Relaxed structures: Nb4W3

One point defect at a time was put into Nb4W3: Nb vacancy (site 2 of 4); W-on-Nb antisite (site 2 of 4); W vacancy (next to 9 Nb and 5 W). The perfect cell has 35 atoms. Its lattice was held, and the atoms relaxed.

Nb4W3 (P1), relaxed in r2SCAN:
35
Lattice="-4.1223 -1.6107 -7.1839 5.1353 -8.0537 0.0081 -5.1353 -8.0537 -0.0081" pbc="T T T"
Nb -2.049 -12.886 -6.114
Nb -7.184 -11.275 -6.123
Nb -2.049 -9.665 -6.114
Nb -7.184 -8.054 -6.123
Nb -2.049 -6.443 -6.114
W -5.114 -12.886 -5.113
W 0.021 -11.276 -5.105
W -5.114 -9.665 -5.113
W 0.021 -8.054 -5.105
W -5.114 -6.443 -5.113
W -3.132 -14.497 -4.101
W -3.132 -11.275 -4.101
W 2.004 -9.664 -4.093
W -3.132 -8.054 -4.101
W -3.132 -4.832 -4.101
Nb -1.009 -12.886 -3.101
Nb -1.009 -9.664 -3.101
Nb -6.144 -8.054 -3.109
Nb -1.009 -6.443 -3.101
Nb -1.009 -3.221 -3.101
W 1.051 -11.275 -2.084
W -4.084 -9.664 -2.092
W 1.051 -8.053 -2.084
W -4.084 -6.443 -2.092
W 1.051 -4.832 -2.084
Nb -2.086 -11.275 -1.054
Nb -2.086 -8.054 -1.054
Nb -2.086 -4.832 -1.054
Nb 3.049 -9.664 -1.046
Nb 3.049 -6.443 -1.046
Nb -0.002 -12.886 0
Nb -0.002 -9.665 0
Nb 5.134 -8.054 0.008
Nb -0.002 -6.443 0
Nb -0.002 -3.222 0

Nb4W3 (started in P1), relaxed in PBEsol (doubtful: it relaxed to a cell whose proportions differ from the given one's by over 8%):
{"group": "Cm", "cell": {"a": 10.184, "b": 3.202, "c": 7.195, "beta": 98.03}, "sites": [["Nb", "2a", 0.1411, 0, 0.4314], ["Nb", "2a", 0.2166, 0.5, 0.1458], ["Nb", "2a", 0.2841, 0, 0.8526], ["Nb", "2a", 0.5, 0.5, 0.9999], ["W", "2a", 0.0689, 0.5, 0.7115], ["W", "2a", 0.3607, 0.5, 0.5709], ["W", "2a", 0.4263, 0, 0.2902]]}

A neutral Nb vacancy (site 2 of 4) in Nb4W3 (P1), 35-atom cell, relaxed in r2SCAN:
34
Lattice="-4.1223 -1.6107 -7.1839 5.1353 -8.0537 0.0081 -5.1353 -8.0537 -0.0081" pbc="T T T"
Nb -4.093 -11.272 -7.156
Nb 1.017 -9.655 -7.156
Nb -4.126 -8.072 -7.181
Nb -7.186 -11.28 -6.153
Nb -2.036 -12.878 -6.114
Nb -2.05 -9.662 -6.085
Nb -7.204 -8.05 -6.113
Nb -2.041 -6.454 -6.095
W -5.124 -12.903 -5.128
W 0.014 -11.238 -5.067
W -5.134 -9.664 -5.117
W -5.122 -6.43 -5.112
W 0.002 -8.088 -5.046
W -3.144 -14.496 -4.092
W -3.13 -11.253 -4.085
W 1.975 -9.663 -4.077
W -3.133 -8.078 -4.082
W -3.141 -4.831 -4.103
Nb -1.01 -12.882 -3.113
Nb -6.158 -8.045 -3.096
Nb -1.01 -6.447 -3.1
Nb -1.023 -3.23 -3.111
W 1.028 -11.246 -2.103
W -4.104 -9.666 -2.12
W 1.028 -8.079 -2.092
W -4.069 -6.442 -2.089
W 1.068 -4.836 -2.082
Nb -2.041 -11.207 -1.161
Nb -2.052 -8.123 -1.137
Nb 3.049 -9.661 -1.033
Nb 3.068 -6.413 -1.008
Nb -2.067 -4.863 -1.048
Nb 0.004 -12.865 -0.02
Nb 0.023 -3.237 -0.014

A neutral Nb vacancy (site 2 of 4) in Nb4W3 (P1), 35-atom cell, relaxed in PBEsol (doubtful: it relaxed to a cell whose proportions differ from the given one's by over 8%):
34
Lattice="-4.0821 -1.601 -7.128 5.0922 -8.0048 0.004 -5.0922 -8.0048 -0.004" pbc="T T T"
Nb -4.054 -11.204 -7.105
Nb 1.016 -9.598 -7.105
Nb -4.085 -8.022 -7.125
Nb -2.021 -12.799 -6.075
Nb -7.126 -11.21 -6.106
Nb -7.143 -8.001 -6.072
Nb -2.025 -6.415 -6.059
Nb -2.033 -9.604 -6.05
W -5.082 -12.822 -5.088
W -5.09 -9.606 -5.078
W -5.079 -6.394 -5.072
W 0.008 -11.17 -5.032
W -0.002 -8.039 -5.012
W -3.109 -14.408 -4.062
W -3.091 -11.187 -4.055
W 1.971 -9.605 -4.052
W -3.094 -8.026 -4.052
W -3.106 -4.801 -4.07
Nb -1.001 -12.805 -3.085
Nb -6.105 -7.997 -3.067
Nb -1.001 -6.406 -3.074
Nb -1.012 -3.209 -3.083
W 1.021 -11.18 -2.084
W -4.067 -9.607 -2.094
W 1.021 -8.029 -2.075
W -4.036 -6.404 -2.068
W 1.059 -4.806 -2.064
Nb -2.016 -11.143 -1.14
Nb -2.026 -8.07 -1.119
Nb 3.034 -9.603 -1.025
Nb 3.047 -6.378 -1.004
Nb -2.045 -4.829 -1.037
Nb 0.001 -12.79 -0.015
Nb 0.022 -3.213 -0.009

A neutral W-on-Nb antisite (site 2 of 4) in Nb4W3 (P1), 35-atom cell, relaxed in r2SCAN:
35
Lattice="-4.1223 -1.6107 -7.1839 5.1353 -8.0537 0.0081 -5.1353 -8.0537 -0.0081" pbc="T T T"
Nb -4.121 -8.054 -7.179
Nb -2.052 -12.886 -6.119
Nb -7.189 -11.276 -6.122
Nb -2.051 -9.665 -6.116
Nb -7.188 -8.053 -6.119
Nb -2.049 -6.444 -6.114
W -5.118 -12.89 -5.115
W 0.007 -11.263 -5.092
W -5.112 -9.665 -5.113
W 0.007 -8.067 -5.089
W -5.118 -6.438 -5.112
W -3.134 -14.495 -4.1
W -3.113 -11.264 -4.093
W 1.999 -9.663 -4.092
W -3.113 -8.066 -4.094
W -3.134 -4.834 -4.1
Nb -1.011 -12.881 -3.102
W -1.006 -9.665 -3.108
Nb -6.143 -8.055 -3.107
Nb -1.01 -6.448 -3.1
Nb -1.008 -3.22 -3.102
W 1.032 -11.263 -2.093
W -4.075 -9.665 -2.092
W 1.032 -8.066 -2.093
W -4.081 -6.441 -2.093
W 1.055 -4.834 -2.084
Nb -2.072 -11.262 -1.069
Nb -2.073 -8.065 -1.066
Nb -2.08 -4.836 -1.054
Nb 3.048 -9.664 -1.045
Nb 3.055 -6.44 -1.042
Nb 0 -12.884 -0.001
Nb -0.005 -9.663 -0.001
Nb -5.135 -8.053 -0.009
Nb 0.002 -3.224 -0.004

A neutral W-on-Nb antisite (site 2 of 4) in Nb4W3 (P1), 35-atom cell, relaxed in PBEsol (doubtful: it relaxed to a cell whose proportions differ from the given one's by over 8%):
35
Lattice="-4.0821 -1.601 -7.128 5.0922 -8.0048 0.004 -5.0922 -8.0048 -0.004" pbc="T T T"
Nb -9.172 -9.605 -7.131
Nb -4.08 -8.006 -7.122
Nb -2.035 -12.807 -6.081
Nb -7.129 -11.207 -6.081
Nb -2.033 -9.607 -6.077
Nb -7.128 -8.003 -6.077
Nb -2.032 -6.405 -6.076
W -5.078 -12.811 -5.076
W 0.006 -11.196 -5.059
W -5.073 -9.606 -5.073
W 0.006 -8.016 -5.056
W -5.078 -6.4 -5.072
W -3.099 -14.407 -4.069
W -3.08 -11.197 -4.064
W 1.991 -9.605 -4.065
W -3.08 -8.015 -4.063
W -3.099 -4.804 -4.069
Nb -1.003 -12.803 -3.075
W -0.998 -9.606 -3.08
Nb -6.092 -8.006 -3.076
Nb -1.002 -6.409 -3.073
Nb -1 -3.201 -3.076
W 1.027 -11.196 -2.074
W -4.04 -9.607 -2.071
W 1.027 -8.015 -2.073
W -4.046 -6.402 -2.071
W 1.046 -4.805 -2.067
Nb -2.047 -11.196 -1.054
Nb -2.048 -8.014 -1.051
Nb 3.033 -9.606 -1.035
Nb 3.038 -6.402 -1.033
Nb -2.054 -4.806 -1.041
Nb 0.001 -12.806 0
Nb -0.004 -9.605 -0.002
Nb 0.003 -3.204 -0.003

A neutral W vacancy (next to 9 Nb and 5 W) in Nb4W3 (P1), 35-atom cell, relaxed in r2SCAN:
34
Lattice="-4.1223 -1.6107 -7.1839 5.1353 -8.0537 0.0081 -5.1353 -8.0537 -0.0081" pbc="T T T"
Nb -4.119 -14.51 -7.178
Nb -4.115 -8.04 -7.167
Nb -2.041 -12.903 -6.118
Nb -2.049 -9.65 -6.105
Nb -7.181 -8.073 -6.118
Nb -2.045 -6.418 -6.132
Nb -7.172 -11.277 -6.049
W -5.111 -12.885 -5.114
W 0.02 -11.28 -5.116
W -5.1 -9.66 -5.116
W 0.017 -8.049 -5.106
W -5.112 -6.453 -5.106
W -3.13 -14.499 -4.107
W -3.15 -11.266 -4.089
W 2.012 -9.662 -4.079
W -3.154 -8.064 -4.085
W -3.134 -4.837 -4.102
Nb -1.019 -12.884 -3.1
Nb -0.999 -9.665 -3.126
Nb -6.087 -8.086 -3.085
Nb -1.017 -6.445 -3.098
Nb -0.946 -3.185 -3.071
W 1.048 -11.285 -2.083
W 1.049 -8.044 -2.079
W -4.081 -6.427 -2.1
W 1.053 -4.847 -2.099
Nb -2.161 -11.234 -1.089
Nb -2.157 -8.094 -1.086
Nb -2.063 -4.84 -1.05
Nb 3.004 -9.661 -1.026
Nb 3.073 -6.438 -1.047
Nb -0.025 -9.666 -0.004
Nb -5.12 -8.103 -0.048
Nb 0.017 -3.168 -0.048

A neutral W vacancy (next to 9 Nb and 5 W) in Nb4W3 (P1), 35-atom cell, relaxed in PBEsol (doubtful: it relaxed to a cell whose proportions differ from the given one's by over 8%):
34
Lattice="-4.0821 -1.601 -7.128 5.0922 -8.0048 0.004 -5.0922 -8.0048 -0.004" pbc="T T T"
Nb -4.079 -14.418 -7.122
Nb -4.074 -7.993 -7.112
Nb -2.024 -12.821 -6.078
Nb -2.03 -9.594 -6.066
Nb -7.121 -8.02 -6.076
Nb -2.031 -6.385 -6.09
Nb -7.112 -11.207 -6.015
W -5.071 -12.806 -5.074
W 0.017 -11.211 -5.08
W -5.061 -9.601 -5.078
W 0.014 -8.001 -5.071
W -5.071 -6.412 -5.065
W -3.094 -14.412 -4.074
W -3.115 -11.195 -4.056
W 2.004 -9.604 -4.056
W -3.117 -8.017 -4.051
W -3.098 -4.806 -4.072
Nb -1.012 -12.806 -3.074
Nb -0.992 -9.606 -3.096
Nb -6.037 -8.038 -3.056
Nb -1.01 -6.407 -3.072
Nb -0.942 -3.168 -3.047
W 1.038 -11.214 -2.066
W 1.04 -7.998 -2.061
W -4.046 -6.385 -2.077
W 1.044 -4.822 -2.08
Nb -2.132 -11.167 -1.074
Nb -2.126 -8.044 -1.07
Nb 2.992 -9.604 -1.021
Nb 3.055 -6.4 -1.037
Nb -2.038 -4.809 -1.037
Nb -0.021 -9.606 -0.002
Nb -5.074 -8.049 -0.043
Nb 0.019 -3.154 -0.046
